Al2RuCu2 (I4/mmm)

This crystal was built from Ti2CoCu2 (I4/mmm) by replacing Ti by Al, then replacing Co by Ru.

How was it computed?
Structure relaxed by PBEsol in the program VASP. Relaxed separately: the machine-learned potential MACE-MPA-0 and r2SCAN (VASP).

Computing times, on virtual CPUs of a shared Intel Xeon server
Method | k-points | One run
PBEsol (VASP) | 12×12×12 | 2.7 min on 1 CPU
MS-PBEl (VASP) | 12×12×12 | 7.3 min on 2 CPUs
r2SCAN (VASP) | 12×12×12 | 2.2 min on 4 CPUs
MACE-MPA-0 | n/a | under 1 s on 1 CPU
One run is the wall time to compute the 5-atom cell from scratch, at fixed geometry with those k-points, plus any analysis of its bands, orbitals and charges, which differs between methods.

The density of states is a broadened average over interpolated bands, and can be 20% or more from the value at the Fermi level itself.

Where are the atoms?
The crystal is tetragonal (I4/mmm). Its primitive cell in fractional coordinates:
a, b, c = 3.007, 3.007, 7.318 Å; α, β, γ = 78.14°, 101.86°, 90°
Al 0.6005 0.3995 0.201
Al 0.3995 0.6005 0.799
Ru 0 0 0
Cu 0.7977 0.2023 0.5954
Cu 0.2023 0.7977 0.4046

What is known of its stability?
At 0 K, MACE-MPA-0 finds no imaginary vibration in a supercell of 80 atoms.

What does the calculation predict?
Formation energy (eV/atom): PBEsol gives −0.438, MACE-MPA-0 gives −0.453, r2SCAN gives −0.487
Volume per atom (Å³): PBEsol gives 12.67, MACE-MPA-0 gives 13.12, r2SCAN gives 12.74
Bulk modulus (GPa): MACE-MPA-0 gives 155
Density of states at E_F (states/eV per atom): PBEsol gives 0.30, r2SCAN gives 0.26

It has no band gap in PBEsol.